Relaxed structures: In4GaAlSb6

In In4GaAlSb6, one Sb atom in 12 (site 1 of 6) was replaced by P or S. All runs used one cell of 24 atoms, in which the atoms and the lattice relaxed.

In4GaAlSb6 (Pmm2), relaxed in r2SCAN:
{"group": "Pmm2", "cell": {"a": 5.614, "b": 5.856, "c": 9.563}, "sites": [["Al", "1d", 0.5, 0.5, 0.5563], ["Ga", "1a", 0, 0, 0.0528], ["In", "1a", 0, 0, 0.3776], ["In", "1a", 0, 0, 0.7328], ["In", "1d", 0.5, 0.5, 0.2329], ["In", "1d", 0.5, 0.5, 0.8817], ["Sb", "1b", 0, 0.5, 0.1067], ["Sb", "1b", 0, 0.5, 0.4523], ["Sb", "1b", 0, 0.5, 0.7742], ["Sb", "1c", 0.5, 0, 0.2745], ["Sb", "1c", 0.5, 0, 0.607], ["Sb", "1c", 0.5, 0, 0.9511]]}

In4GaAlSb6 (Pmm2), relaxed in PBEsol:
{"group": "Pmm2", "cell": {"a": 5.512, "b": 5.85, "c": 9.45}, "sites": [["Al", "1b", 0, 0.5, 0.5652], ["Ga", "1c", 0.5, 0, 0.0619], ["In", "1b", 0, 0.5, 0.2401], ["In", "1b", 0, 0.5, 0.8914], ["In", "1c", 0.5, 0, 0.3876], ["In", "1c", 0.5, 0, 0.7392], ["Sb", "1a", 0, 0, 0.265], ["Sb", "1a", 0, 0, 0.5998], ["Sb", "1a", 0, 0, 0.942], ["Sb", "1d", 0.5, 0.5, 0.0998], ["Sb", "1d", 0.5, 0.5, 0.4432], ["Sb", "1d", 0.5, 0.5, 0.7649]]}

In4GaAlSb6 (Pmm2), relaxed in r2SCAN+SOC:
{"group": "Pmm2", "cell": {"a": 5.599, "b": 5.854, "c": 9.595}, "sites": [["Al", "1d", 0.5, 0.5, 0.5567], ["Ga", "1a", 0, 0, 0.0529], ["In", "1a", 0, 0, 0.3779], ["In", "1a", 0, 0, 0.733], ["In", "1d", 0.5, 0.5, 0.2334], ["In", "1d", 0.5, 0.5, 0.8821], ["Sb", "1b", 0, 0.5, 0.1065], ["Sb", "1b", 0, 0.5, 0.4524], ["Sb", "1b", 0, 0.5, 0.7735], ["Sb", "1c", 0.5, 0, 0.274], ["Sb", "1c", 0.5, 0, 0.6067], ["Sb", "1c", 0.5, 0, 0.9511]]}

In4GaAlSb6 (Pmm2), relaxed in HSE06:
{"group": "Pmm2", "cell": {"a": 5.579, "b": 5.841, "c": 9.543}, "sites": [["Al", "1b", 0, 0.5, 0.5572], ["Ga", "1c", 0.5, 0, 0.055], ["In", "1b", 0, 0.5, 0.2325], ["In", "1b", 0, 0.5, 0.8831], ["In", "1c", 0.5, 0, 0.3806], ["In", "1c", 0.5, 0, 0.732], ["Sb", "1a", 0, 0, 0.2733], ["Sb", "1a", 0, 0, 0.6056], ["Sb", "1a", 0, 0, 0.9498], ["Sb", "1d", 0.5, 0.5, 0.1059], ["Sb", "1d", 0.5, 0.5, 0.4518], ["Sb", "1d", 0.5, 0.5, 0.7732]]}

In4GaAlSb6 (Pmm2), relaxed in HISS:
{"group": "Pmm2", "cell": {"a": 5.606, "b": 5.755, "c": 9.535}, "sites": [["Al", "1d", 0.5, 0.5, 0.5496], ["Ga", "1a", 0, 0, 0.0474], ["In", "1a", 0, 0, 0.3726], ["In", "1a", 0, 0, 0.7252], ["In", "1d", 0.5, 0.5, 0.2239], ["In", "1d", 0.5, 0.5, 0.8757], ["Sb", "1b", 0, 0.5, 0.1118], ["Sb", "1b", 0, 0.5, 0.4592], ["Sb", "1b", 0, 0.5, 0.7818], ["Sb", "1c", 0.5, 0, 0.2828], ["Sb", "1c", 0.5, 0, 0.6119], ["Sb", "1c", 0.5, 0, 0.9581]]}

P substituting for Sb (site 1 of 6) in In4GaAlSb6 (Pmm2), 1 in 12, relaxed in r2SCAN:
24
Lattice="-5.7998 5.2766 0 -5.7998 -5.2766 0 5.7998 0 10.1532" pbc="T T T"
Ga -5.8 -0.14 0.526
Ga 0 0.14 0.526
P -5.8 -2.638 1.061
Sb -5.8 2.638 1.386
In -3.063 -2.638 1.668
In -2.737 2.638 1.668
Sb -8.7 0 3.3
Sb -2.9 0 3.3
In -5.8 0.043 3.559
In 0 -0.043 3.559
Sb -5.8 -2.638 4.951
Sb -5.8 2.638 5.049
Al -2.91 -2.638 5.163
Al -2.89 2.638 5.163
Sb -2.9 0 6.372
Sb 2.9 0 6.372
In -5.8 -0.052 7.048
In 0 0.052 7.048
In -2.909 -2.638 8.39
In -2.891 2.638 8.39
Sb 0 -2.638 8.564
Sb 0 2.638 8.593
Sb -2.9 0 10.092
Sb 2.9 0 10.092

P substituting for Sb (site 1 of 6) in In4GaAlSb6 (Pmm2), 1 in 12, relaxed in PBEsol:
24
Lattice="-5.7604 5.2532 0 -5.7604 -5.2532 0 5.7604 0 9.9022" pbc="T T T"
Ga -5.76 -0.127 0.453
Ga 0 0.127 0.453
P -5.76 -2.627 1.209
In -3.036 -2.627 1.539
Sb -5.76 2.627 1.543
In -2.725 2.627 1.539
Sb -8.641 0 3.221
Sb -2.88 0 3.221
In -5.76 0.006 3.504
In 0 -0.006 3.504
Al -2.88 -2.627 4.831
Al -2.88 2.627 4.831
Sb -5.76 -2.627 4.925
Sb 0 -2.627 5.01
Sb -2.88 0 6.279
Sb 2.88 0 6.279
In -5.76 -0.05 6.937
In 0 0.05 6.937
In -2.894 -2.627 8.016
In -2.867 2.627 8.016
Sb 0 -2.627 8.452
Sb 0 2.627 8.496
Sb -2.88 0 9.816
Sb 2.88 0 9.816

P substituting for Sb (site 1 of 6) in In4GaAlSb6 (Pmm2), 1 in 12, relaxed in r2SCAN+SOC:
24
Lattice="-5.8009 5.2778 0 -5.8009 -5.2778 0 5.8009 0 10.1556" pbc="T T T"
Ga -5.801 -0.139 0.527
Ga 0 0.139 0.527
P -5.801 -2.639 1.065
Sb -5.801 2.639 1.385
In -3.065 -2.639 1.67
In -2.736 2.639 1.67
Sb -8.701 0 3.297
Sb -2.9 0 3.297
In -5.801 0.04 3.559
In 0 -0.04 3.559
Sb -5.801 -2.639 4.953
Sb -5.801 2.639 5.048
Al -2.91 -2.639 5.168
Al -2.891 2.639 5.168
Sb -2.9 0 6.375
Sb 2.9 0 6.375
In -5.801 -0.048 7.048
In 0 0.048 7.048
In -2.91 -2.639 8.393
In -2.891 2.639 8.393
Sb 0 -2.639 8.568
Sb 0 2.639 8.591
Sb -2.9 0 10.091
Sb 2.9 0 10.091

P substituting for Sb (site 1 of 6) in In4GaAlSb6 (Pmm2), 1 in 12, relaxed in HSE06:
24
Lattice="-5.7693 5.2749 0 -5.7693 -5.2749 0 5.7693 0 10.0915" pbc="T T T"
Ga -5.769 -0.125 0.502
Ga 0 0.125 0.502
P -5.769 -2.637 1.088
Sb -5.769 2.637 1.447
In -3.048 -2.637 1.617
In -2.721 2.637 1.617
Sb -8.654 0 3.242
Sb -2.885 0 3.242
In -5.769 0.031 3.606
In 0 -0.031 3.606
Sb -5.769 -2.637 4.97
Al -2.89 -2.637 5.052
Sb 0 -2.637 5.056
Al -2.88 2.637 5.052
Sb -2.885 0 6.311
Sb 2.885 0 6.311
In -5.769 -0.057 7.069
In 0 0.057 7.069
In -2.896 -2.637 8.272
In -2.873 2.637 8.272
Sb 0 -2.637 8.555
Sb 0 2.637 8.615
Sb -2.885 0 10.012
Sb 2.885 0 10.012

P substituting for Sb (site 1 of 6) in In4GaAlSb6 (Pmm2), 1 in 12, relaxed in HISS:
24
Lattice="-5.6645 5.3173 0 -5.6645 -5.3173 0 5.6645 0 10.2929" pbc="T T T"
Ga -5.665 -0.119 0.566
Ga 0 0.119 0.566
P -5.665 -2.659 0.978
Sb -5.665 2.659 1.258
In -3.003 -2.659 1.692
In -2.662 2.659 1.692
Sb -8.497 0 2.92
Sb -2.832 0 2.92
In -5.665 0.037 3.711
In 0 -0.037 3.711
Sb -5.665 -2.659 4.962
Sb -5.665 2.659 5.06
Al -2.848 -2.659 5.558
Al -2.816 2.659 5.558
Sb -2.832 0 6.414
Sb 2.832 0 6.414
In -5.665 -0.023 7.299
In 0 0.023 7.299
In -2.838 -2.659 8.585
In -2.826 2.659 8.585
Sb 0 -2.659 8.698
Sb 0 2.659 8.691
Sb -2.832 0 10.188
Sb 2.832 0 10.188
